Relaxed structures: Ge

In pure Ge, every Ge atom was replaced by C, Si or Sn. Each began in the structure of Ge, and the atoms and the lattice relaxed within its symmetry.

Sn (P63/mmc), relaxed in PBEsol (GPAW):
{"group": "P6_3/mmc", "cell": {"a": 4.609, "c": 15.061}, "sites": [["Sn", "4e", 0, 0, 0.0935], ["Sn", "4f", "1/3", "2/3", 0.1558]]}
